Monoclinic ScBN2 from first principles

This crystal was derived from AlBN2 (C2/m; itself made from BN by substitution) by replacing Al by Sc.

VASP relaxed the cell in rev-vdW-DF2, with PBE PAW potentials (B, N, Sc_sv), a 520 eV cutoff, Gaussian smearing of 0.1 eV.

Computing times, on virtual CPUs of a shared server
Method | k-points | One run
rev-vdW-DF2 (VASP) | 13×7×13 | 4 min on 2 CPUs
One run is the wall time to compute the 8-atom cell from scratch, at fixed geometry with those k-points, plus any analysis of its bands, orbitals and charges, which differs between methods.

An atom moved by 0.9 Å as the cell relaxed, so its bonds may not be those that it was built with. The cell's proportions changed by 37% as it relaxed. The density of states is a broadened average over interpolated bands, and can be 20% or more from the value at the Fermi level itself.

The crystal is monoclinic (C2/m). Its primitive cell in extended XYZ format, in Å:
8
Lattice="0 2.6962 0 -1.53 0 5.2087 5.5132 -1.3481 -0.9355" pbc="T T T"
B 2.867 1.348 3.414
B 1.117 0 0.859
N 2.139 0 3.717
N -0.087 0 1.612
N 4.07 1.348 2.661
N 1.844 1.348 0.556
Sc 0.294 1.348 3.425
Sc 3.69 0 0.848

Method | Formation energy (eV/atom) | Volume per atom (Å³) | Density of states at E_F (states/eV per atom)
rev-vdW-DF2 | −1.257 | 9.20 | 0.11

It has no band gap in rev-vdW-DF2, and the states at the Fermi level are mainly Sc d and N p.